Relaxed structures: Ag2In2SSe3

A uniaxial stress strained Ag2In2SSe3 along [100]. Positive strain is tensile. Indices refer to the conventional cell of the ordered crystal (C2). On the tetragonal axes of the simpler crystal in which Ag and In aren't told apart, [100] is of the type <101>. The atoms and the rest of the lattice relaxed, so that the only stress is the imposed one.

Ag2In2SSe3 (C2), -0.75% uniaxial strain along [100], relaxed in LDA (VASP):
{"group": "C2", "cell": {"a": 12.914, "b": 5.976, "c": 5.913, "beta": 116.57}, "sites": [["Ag", "4c", 0.1171, 0.8678, 0.8447], ["In", "4c", 0.1245, 0.3796, 0.3758], ["S", "2b", 0, 0.6145, 0.5], ["Se", "2a", 0, 0.1227, 0], ["Se", "4c", 0.248, 0.634, 0.2406]]}

Ag2In2SSe3 (C2), -1.5% uniaxial strain along [100], relaxed in LDA (VASP):
{"group": "C2", "cell": {"a": 12.816, "b": 6.001, "c": 5.921, "beta": 116.54}, "sites": [["Ag", "4c", 0.117, 0.8668, 0.8442], ["In", "4c", 0.1247, 0.3794, 0.3751], ["S", "2b", 0, 0.6144, 0.5], ["Se", "2a", 0, 0.123, 0], ["Se", "4c", 0.2482, 0.6351, 0.2407]]}

Ag2In2SSe3 (C2), -2.25% uniaxial strain along [100], relaxed in LDA (VASP):
{"group": "C2", "cell": {"a": 12.719, "b": 6.026, "c": 5.932, "beta": 116.55}, "sites": [["Ag", "4c", 0.1169, 0.866, 0.844], ["In", "4c", 0.1248, 0.3791, 0.3746], ["S", "2b", 0, 0.6144, 0.5], ["Se", "2a", 0, 0.1235, 0], ["Se", "4c", 0.2484, 0.6359, 0.2409]]}

Ag2In2SSe3 (C2), -2.25% uniaxial strain along [100], other dimensions held, relaxed in LDA (VASP):
{"group": "C2", "cell": {"a": 12.718, "b": 5.95, "c": 5.876, "beta": 116.03}, "sites": [["Ag", "4c", 0.1165, 0.8682, 0.8335], ["In", "4c", 0.1252, 0.3764, 0.3716], ["S", "2b", 0, 0.6098, 0.5], ["Se", "2a", 0, 0.1182, 0], ["Se", "4c", 0.2463, 0.6414, 0.2373]]}
